Tetragonal TiAg5 from first principles

This crystal was modelled from ZrAg5 (P4/mmm) by replacing Zr by Ti.

Our DFT code relaxed the cell in r2SCAN, with our DFT code's soft PAW datasets, plane waves to 500 eV, Gaussian smearing of 0.1 eV. A copy was also relaxed with PBEsol (our DFT code).

Computing times, on virtual CPUs of a shared AMD EPYC server
Method | k-points | One run
r2SCAN (our DFT code) | 14×14×3 | 69 s on 1 CPU
PBEsol (our DFT code) | 14×14×3 | 49 s on 1 CPU
SCAN (VASP) | 14×14×3 | not given
HSE06 (our DFT code) | 11×11×3 | 43 s on 6 CPUs
HISS (our DFT code) | 11×11×3 | 37 s on 6 CPUs
PBEsol+DMFT (w2dynamics) | 14×14×4 | not given
One run is the wall time to compute the 6-atom cell from scratch, at fixed geometry with those k-points, plus any analysis of its bands, orbitals and charges, which differs between methods. DMFT's k-points and times are for primitive cells, which can have fewer atoms, and one run covers its bands and all the iterations of its loop.

The plasma energy is the unscreened one, from the bands' slopes on the Fermi surface, which was sampled on a fine grid of its own, and not on the k-mesh. It is not the plasmon's energy, which is shifted by transitions between bands. Among metals that have been measured, Drude fits to optical data mostly come within 10% of such values for simple and noble metals. They are up to about 40% lower for transition metals and their compounds, and lower still for strongly correlated ones. The mean over directions is a root mean square. The resistivity is only the part that phonons cause in a perfect, ordered crystal, by the Boltzmann equation with harmonic phonons and no thermal expansion. In tests, half of 74 compounds measured 1.1 to 2 times r2SCAN's value, or 1.2 to 2.1 times PBEsol's, in part from their defects. A quarter measured more, carbides often several times as much, and a few about a third less than was computed. The mean over directions is the inverse of the mean conductivity, and is near a polycrystal's value. A review of the runs doubts the formation energy, resistivity from phonons at 300 K (mean over directions) and Drude plasma energy (mean over directions) from r2SCAN (our DFT code), SCAN (VASP), HSE06 (our DFT code) and HISS (our DFT code), as a missing or small moment may come from starting with too little spin, or none.

Property | Method and value
Formation energy (eV/atom) | r2SCAN gives 0.046, PBEsol gives 0.019
Volume per atom (Å³) | r2SCAN gives 17.15, PBEsol gives 16.56
Resistivity from phonons at 300 K (mean over directions), in μΩ cm | r2SCAN gives 22.8, PBEsol gives 18.5
Drude plasma energy (mean over directions), in eV | r2SCAN gives 5.32, PBEsol gives 5.47

It has no band gap in r2SCAN. It has none in HSE06 or HISS either. VdW-DF2 in the program VASP disagrees on the volume per atom, giving 19.55 Å³. Dynamical mean-field theory (PBEsol+DMFT in w2dynamics; U = 3.7 eV and J = 0.57 eV on Ti d) describes the paramagnet at 600 K. Such results depend on U and J. The paramagnet is a Fermi liquid. It has a mass enhancement of 1.4 and no large unscreened d moment.

At 0 K, r2SCAN finds no imaginary vibration in a supercell of 192 atoms. In r2SCAN it is unstable against its elements.

data_TiAg5
_symmetry_space_group_name_H-M 'P4/mmm'
_symmetry_Int_Tables_number 123
_cell_length_a 2.885
_cell_length_b 2.885
_cell_length_c 12.359
_cell_angle_alpha 90
_cell_angle_beta 90
_cell_angle_gamma 90
loop_
_atom_site_label
_atom_site_fract_x
_atom_site_fract_y
_atom_site_fract_z
Ti1 0 0 0
Ag1 0.5 0.5 0.5
Ag2 0 0 0.3337
Ag3 0.5 0.5 0.1652